Relaxed structures: Ti2Si3C5

Biaxial strain was applied to Ti2Si3C5 in the (0001) plane. Positive strain is tensile. Indices refer to the conventional cell of the ordered crystal (R3m). The atoms and the rest of the lattice relaxed, so that the only stress is the imposed one.

Ti2Si3C5 (R3m), relaxed in PBE (VASP):
{"group": "R3m", "cell": {"a": 3.174, "c": 39.67}, "sites": [["C", "3a", 0, 0, 0.005], ["C", "3a", 0, 0, 0.1315], ["C", "3a", 0, 0, 0.4016], ["C", "3a", 0, 0, 0.5999], ["C", "3a", 0, 0, 0.8614], ["Si", "3a", 0, 0, 0.0833], ["Si", "3a", 0, 0, 0.353], ["Si", "3a", 0, 0, 0.8137], ["Ti", "3a", 0, 0, 0.5484], ["Ti", "3a", 0, 0, 0.9523]]}

Ti2Si3C5 (R3m), -1.5% biaxial strain in the (0001) plane, relaxed in PBE (VASP):
{"group": "R3m", "cell": {"a": 3.127, "c": 39.95}, "sites": [["C", "3a", 0, 0, 0.0052], ["C", "3a", 0, 0, 0.1312], ["C", "3a", 0, 0, 0.4016], ["C", "3a", 0, 0, 0.5997], ["C", "3a", 0, 0, 0.8608], ["Si", "3a", 0, 0, 0.0834], ["Si", "3a", 0, 0, 0.3533], ["Si", "3a", 0, 0, 0.8135], ["Ti", "3a", 0, 0, 0.5485], ["Ti", "3a", 0, 0, 0.9528]]}

Ti2Si3C5 (R3m), +1.5% biaxial strain in the (0001) plane, relaxed in PBE (VASP):
{"group": "R3m", "cell": {"a": 3.222, "c": 39.379}, "sites": [["C", "3a", 0, 0, 0.0047], ["C", "3a", 0, 0, 0.1317], ["C", "3a", 0, 0, 0.4016], ["C", "3a", 0, 0, 0.6001], ["C", "3a", 0, 0, 0.8621], ["Si", "3a", 0, 0, 0.0832], ["Si", "3a", 0, 0, 0.3526], ["Si", "3a", 0, 0, 0.8139], ["Ti", "3a", 0, 0, 0.5483], ["Ti", "3a", 0, 0, 0.9517]]}

Ti2Si3C5 (R3m), +3% biaxial strain in the (0001) plane, relaxed in PBE (VASP):
{"group": "R3m", "cell": {"a": 3.27, "c": 39.075}, "sites": [["C", "3a", 0, 0, 0.1372], ["C", "3a", 0, 0, 0.3997], ["C", "3a", 0, 0, 0.5985], ["C", "3a", 0, 0, 0.868], ["C", "3a", 0, 0, 0.9956], ["Si", "3a", 0, 0, 0.1857], ["Si", "3a", 0, 0, 0.6478], ["Si", "3a", 0, 0, 0.9169], ["Ti", "3a", 0, 0, 0.0489], ["Ti", "3a", 0, 0, 0.4518]]}

Ti2Si3C5 (R3m), +3% biaxial strain in the (0001) plane, relaxed in r2SCAN (VASP):
{"group": "R3m", "cell": {"a": 3.257, "c": 38.938}, "sites": [["C", "3a", 0, 0, 0.0045], ["C", "3a", 0, 0, 0.1319], ["C", "3a", 0, 0, 0.4016], ["C", "3a", 0, 0, 0.6003], ["C", "3a", 0, 0, 0.8626], ["Si", "3a", 0, 0, 0.0832], ["Si", "3a", 0, 0, 0.3524], ["Si", "3a", 0, 0, 0.8142], ["Ti", "3a", 0, 0, 0.5481], ["Ti", "3a", 0, 0, 0.9512]]}

Ti2Si3C5 (R3m), +3% biaxial strain in the (0001) plane, other dimensions held, relaxed in PBE (VASP):
{"group": "R3m", "cell": {"a": 3.27, "c": 39.671}, "sites": [["C", "3a", 0, 0, 0.1376], ["C", "3a", 0, 0, 0.3998], ["C", "3a", 0, 0, 0.5984], ["C", "3a", 0, 0, 0.8682], ["C", "3a", 0, 0, 0.9955], ["Si", "3a", 0, 0, 0.1859], ["Si", "3a", 0, 0, 0.6475], ["Si", "3a", 0, 0, 0.9167], ["Ti", "3a", 0, 0, 0.0486], ["Ti", "3a", 0, 0, 0.4518]]}
